Orthorhombic Ba2CdHgTe4 from first principles

This crystal was derived from Ba2CdHgS4 (Pmn21; itself made from BaCdO2 by substitution) by replacing S by Te.

Method
Structure relaxed by PBEsol in the program VASP. Also run on that structure: the hybrid HSE06@PBE (GPAW). Relaxed separately: the machine-learned potential MACE-MPA-0.

Computing times, on virtual CPUs of a shared server
Method | k-points | One run
PBEsol (VASP) | 6×3×2 | not given
TPSS (VASP) | 6×3×2 | not given
HSE06@PBE (GPAW) | 3×2×1 | 3 min on 8 CPUs
MACE-MPA-0 | n/a | under 1 s on 1 CPU
One run is the wall time to compute the 16-atom cell from scratch, at fixed geometry with those k-points, plus any analysis of its bands, orbitals and charges, which differs between methods.

Spin-orbit coupling is left out of the properties listed below, though the crystal holds Hg and Te.

Structure
The crystal is orthorhombic (Pmn21). Its primitive cell in POSCAR format:
Ba2CdHgTe4
1.0
4.6084 0 0
0 8.3247 0
0 0 15.2548
Te Cd Ba Hg
8 2 4 2
Direct
0.5 0.0578 0.4701
0 0.4393 0.5272
0.5 0.5607 0.0272
0 0.9422 0.9701
0.5 0.3023 0.7662
0 0.6977 0.2662
0.5 0.7997 0.7307
0 0.2003 0.2307
0 0.4426 0.1093
0.5 0.5574 0.6093
0.5 0.928 0.1494
0 0.5767 0.8492
0.5 0.4233 0.3492
0 0.072 0.6494
0 0.923 0.3979
0.5 0.077 0.8979

Properties
Property | Method and value
Band gap (eV) | PBEsol gives 0.89, HSE06@PBE gives 1.62
Formation energy (eV/atom) | PBEsol gives −0.979, MACE-MPA-0 gives −1.030
Volume per atom (Å³) | PBEsol gives 36.58, MACE-MPA-0 gives 39.56
Bulk modulus (GPa) | MACE-MPA-0 gives 23
Harmonic-mean electron mass (m_e) | PBEsol gives 0.182
Harmonic-mean hole mass (m_e) | PBEsol gives 0.30

In PBEsol the gap is direct; the valence edge is mainly Te p.

Stability
At 0 K, MACE-MPA-0 finds no imaginary vibration in a supercell of 64 atoms.